Relaxed structures: ReSTe

In ReSTe, every Re atom was replaced by Mn, Mo, Sn or Hf. Each began in the structure of ReSTe, and the atoms and the lattice relaxed within its symmetry.

ReSTe (P-6m2), unstable to distortion according to a learned potential, relaxed in r2SCAN+rVV10 (VASP):
{"group": "P-6m2", "cell": {"a": 3.369, "c": 13.041}, "sites": [["Re", "1b", 0, 0, 0.5], ["Re", "1c", "1/3", "2/3", 0], ["S", "2g", 0, 0, 0.1087], ["Te", "2h", "1/3", "2/3", 0.3569]]}

MnSTe (P-6m2), spin-polarized, not the ground state, relaxed in r2SCAN+rVV10 (VASP):
{"group": "P-6m2", "cell": {"a": 3.566, "c": 12.109}, "sites": [["Mn", "1b", 0, 0, 0.5], ["Mn", "1c", "1/3", "2/3", 0], ["S", "2g", 0, 0, 0.1103], ["Te", "2h", "1/3", "2/3", 0.3582]]}

MoSTe (P-6m2), relaxed in rev-vdW-DF2 (VASP):
{"group": "P-6m2", "cell": {"a": 3.34, "c": 13.219}, "sites": [["Mo", "1b", 0, 0, 0.5], ["Mo", "1c", "1/3", "2/3", 0], ["S", "2g", 0, 0, 0.1145], ["Te", "2h", "1/3", "2/3", 0.3566]]}

SnSTe (P-6m2), unstable to distortion according to a learned potential, relaxed in r2SCAN+rVV10 (VASP):
{"group": "P-6m2", "cell": {"a": 3.653, "c": 13.783}, "sites": [["S", "2g", 0, 0, 0.1166], ["Sn", "1b", 0, 0, 0.5], ["Sn", "1c", "1/3", "2/3", 0], ["Te", "2h", "1/3", "2/3", 0.3417]]}

SnSTe (P-6m2), unstable to distortion according to a learned potential, relaxed in rev-vdW-DF2 (VASP):
{"group": "P-6m2", "cell": {"a": 3.657, "c": 13.519}, "sites": [["S", "2g", 0, 0, 0.1213], ["Sn", "1b", 0, 0, 0.5], ["Sn", "1c", "1/3", "2/3", 0], ["Te", "2h", "1/3", "2/3", 0.3331]]}

HfSTe (P-6m2), relaxed in r2SCAN+rVV10 (VASP):
{"group": "P-6m2", "cell": {"a": 3.675, "c": 13.357}, "sites": [["Hf", "1b", 0, 0, 0.5], ["Hf", "1c", "1/3", "2/3", 0], ["S", "2g", 0, 0, 0.1138], ["Te", "2h", "1/3", "2/3", 0.3572]]}

HfSTe (P-6m2), relaxed in rev-vdW-DF2 (VASP):
{"group": "P-6m2", "cell": {"a": 3.639, "c": 13.243}, "sites": [["Hf", "1b", 0, 0, 0.5], ["Hf", "1c", "1/3", "2/3", 0], ["S", "2g", 0, 0, 0.116], ["Te", "2h", "1/3", "2/3", 0.3527]]}

HfSTe (P-6m2), held on the lattice of ReSTe, relaxed in r2SCAN+rVV10 (VASP):
{"group": "P-6m2", "cell": {"a": 3.369, "c": 13.039}, "sites": [["Hf", "1b", 0, 0, 0.5], ["Hf", "1c", "1/3", "2/3", 0], ["S", "2g", 0, 0, 0.121], ["Te", "2h", "1/3", "2/3", 0.339]]}

HfSTe (P-6m2), held on the lattice of ReSTe, relaxed in rev-vdW-DF2 (VASP):
{"group": "P-6m2", "cell": {"a": 3.349, "c": 13.019}, "sites": [["Hf", "1b", 0, 0, 0.5], ["Hf", "1c", "1/3", "2/3", 0], ["S", "2g", 0, 0, 0.1228], ["Te", "2h", "1/3", "2/3", 0.3358]]}
